Relaxed structures: VO

In VO, every V atom was replaced by Nb or Ta. Each began in the structure of VO, and the atoms and the lattice relaxed within its symmetry.

VO (P4/nmm), relaxed in MS-PBEl (VASP):
{"group": "P4/nmm", "origin": 2, "cell": {"a": 2.848, "c": 4.43}, "sites": [["O", "2c", 0.25, 0.25, 0.1878], ["V", "2c", 0.25, 0.25, 0.7026]]}

VO (P4/nmm), relaxed in optB88-vdW (CP2K):
{"group": "P4/nmm", "origin": 2, "cell": {"a": 2.872, "c": 4.358}, "sites": [["O", "2c", 0.25, 0.25, 0.1943], ["V", "2c", 0.25, 0.25, 0.7028]]}

NbO (P4/nmm), relaxed in PBEsol (our DFT code):
{"group": "P4/nmm", "origin": 2, "cell": {"a": 2.845, "c": 5.629}, "sites": [["Nb", "2c", 0.25, 0.25, 0.7147], ["O", "2c", 0.25, 0.25, 0.1452]]}

NbO (P4/nmm), relaxed in HSE06 (our DFT code):
{"group": "P4/nmm", "origin": 2, "cell": {"a": 2.83, "c": 5.753}, "sites": [["Nb", "2c", 0.25, 0.25, 0.7138], ["O", "2c", 0.25, 0.25, 0.1481]]}

TaO (P4/nmm), relaxed in PBEsol (our DFT code):
{"group": "P4/nmm", "origin": 2, "cell": {"a": 2.845, "c": 5.571}, "sites": [["O", "2c", 0.25, 0.25, 0.1369], ["Ta", "2c", 0.25, 0.25, 0.7108]]}

TaO (P4/nmm), relaxed in LDA (Quantum ESPRESSO):
{"group": "P4/nmm", "origin": 2, "cell": {"a": 2.828, "c": 5.513}, "sites": [["O", "2c", 0.25, 0.25, 0.1365], ["Ta", "2c", 0.25, 0.25, 0.7119]]}

TaO (P4/nmm), relaxed in MS-PBEl (VASP):
{"group": "P4/nmm", "origin": 2, "cell": {"a": 2.848, "c": 5.676}, "sites": [["O", "2c", 0.25, 0.25, 0.1404], ["Ta", "2c", 0.25, 0.25, 0.7072]]}

TaO (P4/nmm), relaxed in HSE06 (our DFT code):
{"group": "P4/nmm", "origin": 2, "cell": {"a": 2.84, "c": 5.64}, "sites": [["O", "2c", 0.25, 0.25, 0.1381], ["Ta", "2c", 0.25, 0.25, 0.712]]}

TaO (P4/nmm), relaxed in optB88-vdW (CP2K):
{"group": "P4/nmm", "origin": 2, "cell": {"a": 2.869, "c": 5.607}, "sites": [["O", "2c", 0.25, 0.25, 0.1376], ["Ta", "2c", 0.25, 0.25, 0.7114]]}

TaO (P4/nmm), held on the lattice of VO, relaxed in PBEsol (our DFT code):
{"group": "P4/nmm", "origin": 2, "cell": {"a": 2.797, "c": 4.436}, "sites": [["O", "2c", 0.25, 0.25, 0.1636], ["Ta", "2c", 0.25, 0.25, 0.7086]]}

TaO (P4/nmm), held on the lattice of VO, relaxed in MS-PBEl (VASP):
{"group": "P4/nmm", "origin": 2, "cell": {"a": 2.848, "c": 4.432}, "sites": [["O", "2c", 0.25, 0.25, 0.1645], ["Ta", "2c", 0.25, 0.25, 0.7063]]}

TaO (P4/nmm), held on the lattice of VO, relaxed in r2SCAN (VASP):
{"group": "P4/nmm", "origin": 2, "cell": {"a": 2.835, "c": 4.404}, "sites": [["O", "2c", 0.25, 0.25, 0.1656], ["Ta", "2c", 0.25, 0.25, 0.7068]]}

TaO (P4/nmm), held on the lattice of VO, relaxed in HSE06 (our DFT code):
{"group": "P4/nmm", "origin": 2, "cell": {"a": 2.829, "c": 4.311}, "sites": [["O", "2c", 0.25, 0.25, 0.1688], ["Ta", "2c", 0.25, 0.25, 0.7058]]}
